Tetragonal La2Ni3ZnSb4 from first principles

The starting structure is a calculated one from the Alexandria database (agm004531242).

We optimised the atoms and lattice with plane-wave PBEsol in Quantum ESPRESSO, keeping the symmetry. We then ran the hybrid HSE06 (VASP) on the result. For comparison we relaxed it with the machine-learned potential PET-OMat-S.

Computing times, on virtual CPUs of a shared AMD EPYC server
Method | k-points | One run
PBEsol (Quantum ESPRESSO) | 7×7×3 | 4.6 min on 8 CPUs
r2SCAN (GPAW) | 7×7×3 | not given
OFR2 (VASP) | 7×7×3 | not given
HSE06 (VASP) | 8×8×4 | not given
PET-OMat-S | n/a | under 1 s on 1 CPU
PBEsol+DMFT (w2dynamics) | 8×8×4 | not given
One run is the wall time to compute the 10-atom cell from scratch, at fixed geometry with those k-points, plus any analysis of its bands, orbitals and charges, which differs between methods. HSE06 (VASP) takes its exact exchange from every second k-point along each axis. DMFT's k-points and times are for primitive cells, which can have fewer atoms, and one run covers its bands and all the iterations of its loop.

A machine-learned potential finds that this structure, once disturbed, distorts and gains at least 9 meV per atom. The properties listed below are for a state with no moment on Ni. HSE06 tends to make a metal's bands too wide and its moments too large, so a GGA is often nearer to measurement. The density of states is a broadened average over interpolated bands, and can be 20% or more from the value at the Fermi level itself. The k-mesh alone can make changes of about 3% in the density of states, so its trend here is hardly resolved. A review of the runs doubts the density of states, as the average over energy may be far from the value at the Fermi level itself, and can even change the other way.

Property | PBEsol | HSE06 | PET-OMat-S
Formation energy (eV/atom) | −0.647 | n/a | −0.629
Volume per atom (Å³) | 20.36 | n/a | 21.22
Density of states at E_F (states/eV per atom) | 0.40 | 0.27 | n/a

It has no band gap in PBEsol. It has none in HSE06 either. Dynamical mean-field theory (PBEsol+DMFT in w2dynamics; U = 8.5 eV and J = 0.93 eV on Ni d; a static U of 2 eV on Sb p; no 4f states) describes the paramagnet at 600 K. Such results depend on U and J, and some true Mott insulators stay metals. The paramagnet is a Fermi liquid. It has a mass enhancement of 1.1 and no large unscreened d moment.

At 0 K, PET-OMat-S finds it unstable, with imaginary vibration at the zone centre (down to 49i cm⁻¹).

Tetragonal, P-4m2 (No. 115), with a = 4.510 Å, c = 10.008 Å
Ni 1a (0, 0, 0), 2g (1/2, 0, 0.3829)
Zn 1b (1/2, 1/2, 0)
Sb 1c (1/2, 1/2, 1/2), 1d (0, 0, 1/2), 2g (1/2, 0, 0.1352)
La 2g (0, 1/2, 0.2473)